Crystal record: Ta3Nb3Zn2 (R32)

Ta3Nb3Zn2 was modelled from Ta3Au (Pm-3n) by replacing Au by Zn, then making a 1 + 1 superlattice of Ta and Nb (111) planes.

The geometry is from r2SCAN (VASP, 450 eV cutoff) under symmetry constraints. Single-point runs followed with the hybrid HSE06 (VASP). Values from PBEsol (VASP) and the machine-learned potential SevenNet-0 follow a separate relaxation.

Computing times, on virtual CPUs of a shared AMD EPYC server
Method | k-points | One run
r2SCAN (VASP) | 7×7×7 | not given
r2SCAN (GPAW) | 7×7×7 | 3.1 min on 8 CPUs
PBEsol (VASP) | 7×7×7 | not given
MS-B86bl (VASP) | 7×7×7 | not given
revTPSS (VASP) | 7×7×7 | not given
HSE06 (VASP) | 6×6×6 | not given
SevenNet-0 | n/a | under 1 s on 1 CPU
PBEsol+DMFT (w2dynamics) | 8×8×8 | not given
One run is the wall time to compute the 8-atom cell from scratch, at fixed geometry with those k-points, plus any analysis of its bands, orbitals and charges, which differs between methods. HSE06 (VASP) takes its exact exchange from every second k-point along each axis. DMFT's k-points and times are for primitive cells, which can have fewer atoms, and one run covers its bands and all the iterations of its loop.

HSE06 tends to make a metal's bands too wide and its moments too large, so a GGA is often nearer to measurement. The density of states is a broadened average over interpolated bands, and can be 20% or more from the value at the Fermi level itself.

Property | Method and value
Formation energy (eV/atom) | r2SCAN gives 0.028, PBEsol gives 0.046, SevenNet-0 gives 0.001
Volume per atom (Å³) | r2SCAN gives 17.05, PBEsol gives 16.67, SevenNet-0 gives 17.25
Bulk modulus (GPa) | SevenNet-0 gives 173
Density of states within 0.4 eV of E_F (states/eV per atom) | r2SCAN gives 1.18, HSE06 gives 0.90, PBEsol gives 1.24

It has no band gap in r2SCAN, and the states at the Fermi level are mainly Nb d and Ta d. It has none in HSE06 either. Dynamical mean-field theory (PBEsol+DMFT in w2dynamics; U = 3 eV and J = 0.48 eV on Nb d) describes the paramagnet at 600 K. Such results depend on U and J. The paramagnet is a Fermi liquid. It has a mass enhancement of 1.1 and no large unscreened d moment.

At 0 K, SevenNet-0 finds no imaginary vibration in a supercell of 64 atoms. In r2SCAN it is unstable against its elements.

The crystal is trigonal (R32). Its primitive cell in POSCAR format:
Ta3Nb3Zn2
1.0
0 -4.2059 2.9678
-3.6424 -2.1029 -2.9678
3.6424 -2.1029 -2.9678
Nb Ta Zn
3 3 2
Direct
0.9975 0.4975 0.75
0.25 0.0025 0.4975
0.5025 0.75 0.0025
0.9979 0.4979 0.25
0.75 0.0021 0.4979
0.5021 0.25 0.0021
0.001 0.999 0.999
0.499 0.501 0.501